TlLi2AgO2 (Cm)

TlLi2AgO2 was built from KLi2AgO2 (Cm; itself made from KTlO by substitution) by replacing K by Tl.

Structure relaxed by PBEsol in the program Quantum ESPRESSO. Also run on that structure: the hybrid HSE06@PBE (GPAW). Relaxed separately: the machine-learned potential SevenNet-0.

Computing times, on virtual CPUs of a shared server
Method | k-points | One run
PBEsol (Quantum ESPRESSO) | 8×5×8 | 2.1 min on 2 CPUs
r2SCAN (VASP) | 8×5×8 | not given
HSE06@PBE (GPAW) | 5×3×5 | not given
SevenNet-0 | n/a | under 1 s on 1 CPU
One run is the wall time to compute the 6-atom cell from scratch, at fixed geometry with those k-points, plus any analysis of its bands, orbitals and charges, which differs between methods.

An atom moved by 1.2 Å as the cell relaxed, so its bonds may not be those that it was built with. A machine-learned potential finds that this structure, once disturbed, distorts and gains at least 16 meV per atom. The HSE06@PBE k-mesh misses a band edge, which was reached by a step of 0.34 eV along the PBEsol bands. Spin-orbit coupling is left out of the properties listed below, though the crystal holds Tl. In PBEsol, the valence edge lies off the points of symmetry and was only roughly located, which at times puts the hole mass 10% or more off.

The crystal is monoclinic, Cm (No. 8), with a = 10.415 Å, b = 3.142 Å, c = 5.211 Å, β = 111.7°. Its sites are Li 2a (0.2779, 0, 0.166), 2a (0.7113, 0, 0.805); O 2a (0.3186, 0, 0.831), 2a (0.6604, 0, 0.122); Tl 2a (0.9597, 0, 0.732); Ag 2a (0.0721, 0, 0.344). Li has 3 O at 1.90 to 1.95 Å.

Property | Method and value
Band gap (eV) | PBEsol gives 0.96, HSE06@PBE gives 1.94
Formation energy (eV/atom) | PBEsol gives −0.953, SevenNet-0 gives −0.900
Volume per atom (Å³) | PBEsol gives 13.20, SevenNet-0 gives 14.38
Harmonic-mean electron mass (m_e) | PBEsol gives 0.996
Harmonic-mean hole mass (m_e) | PBEsol gives 0.94

In PBEsol the gap is indirect.

At 0 K, SevenNet-0 finds a vibration that is very soft or unstable.